FeCo5O8 (R-3m)

The starting structure is that of CuCo5O8 (R-3m), with Cu replaced by Fe.

VASP relaxed the atoms and the lattice in PBE+U, with PBE PAW potentials (O, Fe_pv, Co), a 520 eV cutoff, Gaussian smearing of 0.05 eV, U = 5.3 eV on Fe d, U = 3.32 eV on Co d and 5×5×5 k-points along the computed cell's own vectors. r2SCAN was run once at that geometry, with no U, from the same starting spins. The spins are collinear and spin–orbit coupling is left out, so no moment has an orbital part. An atom's moment is the part within a sphere round it, so the atoms' moments needn't add up to the cell's. In a test, such moments on V to Ni lay typically 0.2 to 0.4 μB from measured ordered moments. In a test, a search of spin orders like the one below ended with antiparallel spins for three in four known antiferromagnets, and with parallel ones for seven in eight ferromagnets.

Computing times, on virtual CPUs of a shared Intel Xeon server
Method | k-points | Work | Runs | Total CPU time
PBE+U (VASP) | 5×5×5 | 1 cell of 28 atoms, relaxed | 20 | 9.5 h
r2SCAN (VASP) | 5×5×5 | 1 cell of 28 atoms, fixed geometry | 1 | 1.9 h
A total includes any relaxation, mostly from another method's geometry, and further runs for band edges, spin states, other properties or references, whose cells and meshes can differ.

The PBE+U formation energy is against the pure elements, each relaxed by the same method but with no U on Fe or Co. It includes the fitted corrections of Wang et al. (2021) that the Materials Project uses: −0.687 eV for each O, −2.256 eV for each Fe and −1.638 eV for each Co. In a test on known compounds, such values lay typically 0.05 eV per atom from measured enthalpies, and over 0.18 in one case of ten. It doesn't show whether the crystal is stable against other compounds.

The crystal is trigonal (R-3m). Its 28-atom cell in fractional coordinates:
a, b, c = 5.81, 5.81, 10.114 Å; α, β, γ = 90°, 73.31°, 60°
O 0.7365 0.1318 0.3953
O 0.2635 0.3682 0.1047
O 0.2872 0.3564 0.613
O 0.2566 0.5998 0.887
O 0.7128 0.1436 0.887
O 0.2566 0.1436 0.887
O 0.7434 0.3564 0.613
O 0.7434 0.9002 0.613
O 0.7365 0.6318 0.8953
O 0.2635 0.8682 0.6047
O 0.2872 0.8564 0.113
O 0.2566 0.0998 0.387
O 0.7128 0.6436 0.387
O 0.2566 0.6436 0.387
O 0.7434 0.8564 0.113
O 0.7434 0.4002 0.113
Fe 0.5 0.25 0.75
Fe 0.5 0.75 0.25
Co 0.1234 0.4383 0.3149
Co 0.8766 0.0617 0.1851
Co 0.5 0.5 0.5
Co 0.5 0 0.5
Co 0 0 0.5
Co 0.1234 0.9383 0.8149
Co 0.8766 0.5617 0.6851
Co 0.5 0 0
Co 0.5 0.5 0
Co 0 0.5 0

Spin moments in μB, in the same order of atoms:
PBE+U: 0.03 0.03 0.04 0.04 0.04 0.04 0.04 0.04 −0.03 −0.03 −0.04 −0.04 −0.04 −0.04 −0.04 −0.04 4.26 −4.26 2.64 2.64 0.00 0.00 0.00 −2.64 −2.64 0.00 0.00 0.00
r2SCAN: 0.05 0.05 0.04 0.04 0.04 0.04 0.04 0.04 −0.05 −0.05 −0.04 −0.04 −0.04 −0.04 −0.04 −0.04 4.06 −4.06 2.55 2.55 0.00 0.00 0.00 −2.55 −2.55 0.00 0.00 0.00

Net spin moment of the 28-atom cell: PBE+U gives 0.00 μB, r2SCAN gives 0.00 μB
Formation energy: PBE+U gives −1.437 eV/atom
Volume: PBE+U gives 9.96 Å³ per atom

In PBE+U the state given has antiparallel spins that cancel, and a gap at the computed k-points. Its spins started with sizes of 5 μB on Fe and 0.6 μB on some of the Co. The cell was doubled to hold this order. The crystal was first relaxed from a start with parallel spins, and two other patterns of signs were then tried at that geometry. The lower lay 30 meV per atom of Co or Fe below the first state, so it was relaxed in its turn and is the one given. The first had parallel spins, with a net moment of 22.00 μB for this cell. An order that wasn't tried may lie lower. The relaxation kept the symmetry of the atoms and their starting spins. Any distortions of under 0.02 Å were then averaged out.